Relaxed structures: TaNbO5

In TaNbO5, one O atom in 20 (next to 2 Ta) was replaced by N or Cl. All runs used one cell of 28 atoms, in which the atoms and the lattice relaxed.

TaNbO5 (Pm), relaxed in r2SCAN:
{"group": "Pm", "cell": {"a": 3.839, "b": 3.853, "c": 6.791, "beta": 105.92}, "sites": [["Nb", "1a", 0.638, 0, 0.7863], ["O", "1a", 0.1897, 0, 0.8718], ["O", "1a", 0.486, 0, 0.4996], ["O", "1a", 0.8145, 0, 0.1319], ["O", "1b", 0.3549, 0.5, 0.2051], ["O", "1b", 0.6698, 0.5, 0.8012], ["Ta", "1a", 0.3471, 0, 0.2042]]}

TaNbO5 (Pm), relaxed in r2SCAN+rVV10:
{"group": "Pm", "cell": {"a": 3.832, "b": 3.848, "c": 6.779, "beta": 105.94}, "sites": [["Nb", "1a", 0.6379, 0, 0.7866], ["O", "1a", 0.1896, 0, 0.8717], ["O", "1a", 0.4836, 0, 0.4995], ["O", "1a", 0.8146, 0, 0.1316], ["O", "1b", 0.3564, 0.5, 0.2044], ["O", "1b", 0.6713, 0.5, 0.802], ["Ta", "1a", 0.3466, 0, 0.2042]]}

N substituting for O (next to 2 Ta) in TaNbO5 (Pm), 1 in 20, spin-polarized, relaxed in r2SCAN:
28
Lattice="0 -7.7117 0 1.8864 -3.8559 6.4948 -7.6797 3.8559 0.1583" pbc="T T T"
O -0.93 -3.885 0.893
O -4.77 -3.807 0.927
O -4.77 -0.049 0.927
O -0.93 0.029 0.893
O -2.812 -5.784 1.402
Ta -2.894 -3.852 1.396
O -2.735 -1.928 1.393
Ta -2.894 -0.004 1.396
Ta -6.735 -3.89 1.47
Ta -6.735 0.034 1.47
O -6.435 1.928 1.521
N -6.423 -1.928 1.562
O 0.719 -7.76 3.248
O 0.719 -3.808 3.248
O -3.015 -3.842 3.316
O -3.015 -0.014 3.316
Nb 0.854 -7.717 5.1
Nb 0.854 -3.851 5.1
O 0.988 -9.64 5.241
Nb -2.976 -7.714 5.196
O 0.95 -5.784 5.201
Nb -2.976 -3.854 5.196
O -2.897 -5.784 5.258
O -2.866 -1.928 5.297
O -1.002 -7.711 5.719
O -1.002 -3.857 5.719
O -4.848 -7.747 5.791
O -4.848 -3.82 5.791

N substituting for O (next to 2 Ta) in TaNbO5 (Pm), 1 in 20, spin-polarized, relaxed in PBEsol:
28
Lattice="0 -7.698 0 1.8826 -3.849 6.4734 -7.68 3.849 0.1623" pbc="T T T"
O -0.934 -3.885 0.883
O -4.772 -3.796 0.921
O -4.772 -0.053 0.921
O -0.934 0.036 0.883
O -2.815 -5.773 1.404
Ta -2.892 -3.845 1.386
O -2.725 -1.924 1.391
Ta -2.892 -0.004 1.386
Ta -6.733 -3.874 1.464
Ta -6.733 0.025 1.464
O -6.43 1.924 1.536
N -6.406 -1.924 1.574
O 0.711 -7.731 3.238
O 0.711 -3.816 3.238
O -3.022 -3.831 3.307
O -3.022 -0.018 3.307
Nb 0.847 -7.702 5.089
Nb 0.847 -3.845 5.089
O 0.987 -9.622 5.217
Nb -2.985 -7.699 5.183
O -2.892 -5.773 5.241
O 0.953 -5.773 5.198
Nb -2.985 -3.848 5.183
O -2.869 -1.924 5.291
O -1.01 -7.698 5.698
O -1.01 -3.849 5.698
O -4.854 -7.728 5.775
O -4.854 -3.819 5.775

N substituting for O (next to 2 Ta) in TaNbO5 (Pm), 1 in 20, spin-polarized, relaxed in r2SCAN+rVV10:
28
Lattice="0 -7.6944 0 1.8619 -3.8472 6.475 -7.6611 3.8472 0.1814" pbc="T T T"
O -0.925 -3.876 0.881
O -4.755 -3.798 0.931
O -4.755 -0.049 0.931
O -0.925 0.029 0.881
O -2.788 -5.771 1.408
Ta -2.882 -3.843 1.4
O -2.709 -1.924 1.396
Ta -2.882 -0.004 1.4
Ta -6.712 -3.88 1.489
Ta -6.712 0.033 1.489
N -6.378 -1.924 1.627
O -6.395 1.924 1.567
O 0.665 -7.739 3.234
O 0.665 -3.802 3.234
O -3.036 -3.83 3.314
O -3.036 -0.017 3.314
Nb 0.825 -7.699 5.084
Nb 0.825 -3.842 5.084
O 0.978 -9.618 5.217
Nb -2.994 -7.696 5.192
O 0.941 -5.771 5.182
Nb -2.994 -3.845 5.192
O -2.908 -5.771 5.254
O -2.879 -1.924 5.299
O -1.023 -7.693 5.707
O -1.023 -3.848 5.707
O -4.857 -7.727 5.799
O -4.857 -3.815 5.799

Cl substituting for O (next to 2 Ta) in TaNbO5 (Pm), 1 in 20, relaxed in r2SCAN:
28
Lattice="0 -7.8008 0 1.7549 -3.9004 6.4533 -7.6639 3.9004 0.3085" pbc="T T T"
O -0.907 -3.962 0.899
O -0.907 0.062 0.899
O -4.767 -4.02 0.991
O -4.767 0.119 0.991
O -2.73 -5.851 1.43
Ta -2.88 -3.913 1.444
O -2.762 -1.95 1.398
Ta -2.88 0.013 1.444
O -6.594 1.95 1.509
Ta -6.716 -4.022 1.589
Ta -6.716 0.121 1.589
Cl -5.776 -1.95 2.448
O 0.649 -8.017 3.181
O 0.649 -3.684 3.181
O -3.05 -3.912 3.335
O -3.05 0.011 3.335
O 0.773 -5.851 5.025
Nb 0.712 -7.827 5.066
Nb 0.712 -3.875 5.066
O 0.726 -9.751 5.218
Nb -3.091 -7.802 5.237
Nb -3.091 -3.899 5.237
O -3.164 -1.95 5.233
O -3.109 -5.851 5.294
O -1.16 -7.795 5.717
O -1.16 -3.906 5.717
O -5.003 -7.734 5.942
O -5.003 -3.967 5.942

Cl substituting for O (next to 2 Ta) in TaNbO5 (Pm), 1 in 20, relaxed in PBEsol:
28
Lattice="0 -7.7902 0 1.7578 -3.8951 6.4357 -7.6595 3.8951 0.3031" pbc="T T T"
O -0.91 -3.955 0.892
O -0.91 0.059 0.892
O -4.767 -4.011 0.983
O -4.767 0.116 0.983
O -2.728 -5.843 1.42
Ta -2.878 -3.907 1.432
O -2.764 -1.948 1.391
Ta -2.878 0.012 1.432
O -6.58 1.948 1.527
Ta -6.709 -4.009 1.575
Ta -6.709 0.114 1.575
Cl -5.769 -1.948 2.432
O 0.647 -7.986 3.176
O 0.647 -3.699 3.176
O -3.048 -3.906 3.325
O -3.048 0.011 3.325
O 0.782 -5.843 5.02
Nb 0.716 -7.814 5.057
Nb 0.716 -3.871 5.057
O 0.73 -9.738 5.198
Nb -3.085 -7.791 5.223
Nb -3.085 -3.894 5.223
O -3.157 -1.948 5.219
O -3.104 -5.843 5.277
O -1.156 -7.784 5.695
O -1.156 -3.901 5.695
O -4.996 -7.723 5.92
O -4.996 -3.962 5.92

Cl substituting for O (next to 2 Ta) in TaNbO5 (Pm), 1 in 20, relaxed in r2SCAN+rVV10:
28
Lattice="0 -7.7826 0 1.7261 -3.8913 6.4332 -7.6429 3.8913 0.3361" pbc="T T T"
O -0.901 -7.714 0.895
O -0.901 -3.96 0.895
O -4.753 -4.006 1.003
O -4.753 0.115 1.003
O -2.714 -5.837 1.437
Ta -2.865 -3.903 1.45
O -2.734 -1.946 1.403
Ta -2.865 0.012 1.45
O -6.569 1.946 1.528
Ta -6.69 -4.008 1.612
Ta -6.69 0.116 1.612
Cl -5.733 -1.946 2.495
O 0.624 -7.998 3.168
O 0.624 -3.676 3.168
O -3.055 -3.901 3.337
O -3.055 0.01 3.337
O 0.743 -5.837 5.015
Nb 0.681 -7.808 5.054
Nb 0.681 -3.866 5.054
O 0.687 -9.728 5.204
Nb -3.113 -7.783 5.236
Nb -3.113 -3.89 5.236
O -3.194 -1.946 5.235
O -3.131 -5.837 5.294
O -1.185 -7.777 5.71
O -1.185 -3.897 5.71
O -5.016 -7.71 5.947
O -5.016 -3.964 5.947
